Hf6PtP2 (P-62m)

The starting structure is a calculated one from the Alexandria database (agm002232346).

Method
Structure relaxed by r2SCAN in the program VASP. Also run on that structure: the hybrid HSE06 (VASP). Relaxed separately: PBEsol (GPAW) and the machine-learned potential MACE-MPA-0.

Computing times, on virtual CPUs of a shared Intel Xeon server
Method | k-points | One run
r2SCAN (VASP) | 5×5×8 | not given
r2SCAN (GPAW) | 5×5×8 | 9.9 min on 8 CPUs
PBEsol (GPAW) | 5×5×8 | 2.5 min on 2 CPUs
OFR2 (VASP) | 5×5×8 | not given
MS-B86bl (VASP) | 5×5×8 | not given
HSE06 (VASP) | 6×6×8 | not given
MACE-MPA-0 | n/a | under 1 s on 1 CPU
One run is the wall time to compute the 9-atom cell from scratch, at fixed geometry with those k-points, plus any analysis of its bands, orbitals and charges, which differs between methods. HSE06 (VASP) takes its exact exchange from every second k-point along each axis.

The formation energy's elemental references include orthorhombic P. HSE06 tends to make a metal's bands too wide and its moments too large, so a GGA is often nearer to measurement. The density of states is a broadened average over interpolated bands, and can be 20% or more from the value at the Fermi level itself.

Structure
{"space_group": "P-62m (No. 189)", "abc_angstrom": [7.352, 7.352, 3.574], "angles": [90, 90, 120], "sites": [["P", "2d", 0.3333, 0.6667, 0.5], ["Hf", "3f", 0, 0.4123, 0], ["Hf", "3g", 0, 0.7366, 0.5], ["Pt", "1a", 0, 0, 0]]}

Properties
Property | r2SCAN | HSE06 | PBEsol | MACE-MPA-0
Formation energy (eV/atom) | −0.930 | n/a | −0.899 | −0.851
Volume per atom (Å³) | 18.59 | n/a | 18.33 | 18.59
Bulk modulus (GPa) | n/a | n/a | 159 | 152
Density of states at E_F (states/eV per atom) | 0.56 | 0.41 | 0.63 | n/a
Shear modulus (GPa) | n/a | n/a | 81 | 62
Debye temperature from elasticity (K) | n/a | n/a | 310 | 273
Highest phonon at Γ (cm⁻¹) | n/a | n/a | 293 | 217

It has no band gap in r2SCAN, and the states at the Fermi level are mainly Hf d. It has none in HSE06 either.

Stability
At 0 K, PBEsol finds no imaginary vibration at the zone centre.